MgRuAs2 (R3m)

The starting structure is that of InP (F-43m), with In replaced by equal parts of Mg and Ru and P replaced by As in one ordered arrangement.

Method
GPAW relaxed the cell in PBE, with GPAW's PBE PAW data sets, plane waves to 550 eV, Gaussian smearing of 0.1 eV. A copy was also relaxed with the machine-learned potential PET-OMAD-S and rev-vdW-DF2 (VASP).

Computing times, on virtual CPUs of a shared server
Method | k-points | One run
PBE (GPAW) | 11×11×11 | 5.3 min on 2 CPUs
rev-vdW-DF2 (VASP) | 11×11×11 | not given
r2SCAN (VASP) | 11×11×11 | not given
PET-OMAD-S | n/a | under 1 s on 1 CPU
One run is the wall time to compute the 4-atom cell from scratch, at fixed geometry with those k-points, plus any analysis of its bands, orbitals and charges, which differs between methods.

A machine-learned potential finds that this structure, once disturbed, distorts and gains at least 214 meV per atom. The density of states is a broadened average over interpolated bands, and can be 20% or more from the value at the Fermi level itself. The Fermi velocity is from interpolated bands, which at times puts it 10 to 20% too low.

Properties
Property | PBE | PET-OMAD-S | rev-vdW-DF2
Formation energy (eV/atom) | 0.063 | 0.112 | 0.112
Volume per atom (Å³) | 23.75 | 22.76 | 23.44
Density of states at E_F (states/eV per atom) | 0.92 | n/a | 0.91
Mean Fermi velocity (10⁵ m/s) | 3.3 | n/a | 3.3

It has no band gap in PBE, and the states at the Fermi level are mainly Ru d and As p.

Stability
At 0 K, PET-OMAD-S finds it unstable against strain. In PBE it is unstable against its elements.

Structure
The crystal is trigonal (R3m). Its primitive cell in fractional coordinates:
a, b, c = 4.01, 4.01, 7.204 Å; α, β, γ = 90°, 106.16°, 120°
Mg 0.9911 0.9956 0.9867
As 0.7275 0.8637 0.5912
As 0.7763 0.3882 0.1645
Ru 0.0051 0.5025 0.5076